Crystal record: Y2Co2CIn2 (C2/m)

Y2Co2CIn2 was derived from Y2Co2CSn2 (C2/m) by replacing Sn by In.

VASP relaxed the cell in PBEsol, with PBE PAW potentials (C, Co, Y_sv, In_d), a 520 eV cutoff, Gaussian smearing of 0.1 eV. A copy was also relaxed with the machine-learned potential PET-OMat-S.

Computing times, on virtual CPUs of a shared AMD EPYC server
Method | k-points | One run
PBEsol (VASP) | 10×10×10 | 2.9 min on 16 CPUs
PET-OMat-S | n/a | under 1 s on 1 CPU
One run is the wall time to compute the 7-atom cell from scratch, at fixed geometry with those k-points, plus any analysis of its bands, orbitals and charges, which differs between methods.

The properties listed below are for a state with no moment on Co. The formation energy's elemental references include diamond-cubic C. The density of states is a broadened average over interpolated bands, and can be 20% or more from the value at the Fermi level itself.

data_Y2Co2CIn2
_symmetry_space_group_name_H-M 'C2/m'
_symmetry_Int_Tables_number 12
_cell_length_a 11.165
_cell_length_b 3.808
_cell_length_c 7.386
_cell_angle_alpha 90
_cell_angle_beta 126.19
_cell_angle_gamma 90
loop_
_atom_site_label
_atom_site_fract_x
_atom_site_fract_y
_atom_site_fract_z
C1 0 0 0
Co1 0.1765 0 0.0543
Y1 0.5462 0 0.2583
In1 0.1598 0 0.6887

At 0 K, PET-OMat-S finds no imaginary vibration in a supercell of 56 atoms.

Formation energy (eV/atom): PBEsol gives −0.356, PET-OMat-S gives −0.332
Volume per atom (Å³): PBEsol gives 18.10, PET-OMat-S gives 18.94
Bulk modulus (GPa): PET-OMat-S gives 81
Density of states at E_F (states/eV per atom): PBEsol gives 0.64

It has no band gap in PBEsol, and the states at the Fermi level are mainly Co d and Y d.